Relaxed structures: KInS2

In KInS2, every S atom was replaced by Se or Te. Each began in the structure of KInS2, and the atoms and the lattice relaxed within its symmetry.

KInS2 (I-4m2), relaxed in rev-vdW-DF2 (VASP):
{"group": "I-4m2", "cell": {"a": 3.871, "c": 13.823}, "sites": [["In", "2d", 0, 0.5, 0.75], ["K", "2a", 0, 0, 0], ["S", "4e", 0, 0, 0.3641]]}

KInS2 (I-4m2), relaxed in TPSS (VASP):
{"group": "I-4m2", "cell": {"a": 3.908, "c": 14.047}, "sites": [["In", "2d", 0, 0.5, 0.75], ["K", "2a", 0, 0, 0], ["S", "4e", 0, 0, 0.3614]]}

KInSe2 (I-4m2), relaxed in PBEsol (Quantum ESPRESSO):
{"group": "I-4m2", "cell": {"a": 4.028, "c": 14.163}, "sites": [["In", "2d", 0, 0.5, 0.75], ["K", "2a", 0, 0, 0], ["Se", "4e", 0, 0, 0.3664]]}

KInSe2 (I-4m2), relaxed in rev-vdW-DF2 (VASP):
{"group": "I-4m2", "cell": {"a": 4.061, "c": 14.282}, "sites": [["In", "2d", 0, 0.5, 0.75], ["K", "2a", 0, 0, 0], ["Se", "4e", 0, 0, 0.3668]]}

KInSe2 (I-4m2), relaxed in TPSS (VASP):
{"group": "I-4m2", "cell": {"a": 4.094, "c": 14.517}, "sites": [["In", "2d", 0, 0.5, 0.75], ["K", "2a", 0, 0, 0], ["Se", "4e", 0, 0, 0.364]]}

KInTe2 (I-4m2), relaxed in rev-vdW-DF2 (VASP):
{"group": "I-4m2", "cell": {"a": 4.384, "c": 15.104}, "sites": [["In", "2d", 0, 0.5, 0.75], ["K", "2a", 0, 0, 0], ["Te", "4e", 0, 0, 0.369]]}

KInTe2 (I-4m2), relaxed in TPSS (VASP):
{"group": "I-4m2", "cell": {"a": 4.423, "c": 15.347}, "sites": [["In", "2d", 0, 0.5, 0.75], ["K", "2a", 0, 0, 0], ["Te", "4e", 0, 0, 0.3659]]}

KInSe2 (I-4m2), held on the lattice of KInS2, relaxed in r2SCAN (VASP):
{"group": "I-4m2", "cell": {"a": 3.876, "c": 13.914}, "sites": [["In", "2d", 0, 0.5, 0.75], ["K", "2a", 0, 0, 0], ["Se", "4e", 0, 0, 0.3696]]}

KInSe2 (I-4m2), held on the lattice of KInS2, relaxed in PBEsol (Quantum ESPRESSO):
{"group": "I-4m2", "cell": {"a": 3.85, "c": 13.757}, "sites": [["In", "2d", 0, 0.5, 0.75], ["K", "2a", 0, 0, 0], ["Se", "4e", 0, 0, 0.3718]]}

KInSe2 (I-4m2), held on the lattice of KInS2, relaxed in rev-vdW-DF2 (VASP):
{"group": "I-4m2", "cell": {"a": 3.871, "c": 13.824}, "sites": [["In", "2d", 0, 0.5, 0.75], ["K", "2a", 0, 0, 0], ["Se", "4e", 0, 0, 0.3723]]}

KInSe2 (I-4m2), held on the lattice of KInS2, relaxed in TPSS (VASP):
{"group": "I-4m2", "cell": {"a": 3.908, "c": 14.048}, "sites": [["In", "2d", 0, 0.5, 0.75], ["K", "2a", 0, 0, 0], ["Se", "4e", 0, 0, 0.3698]]}
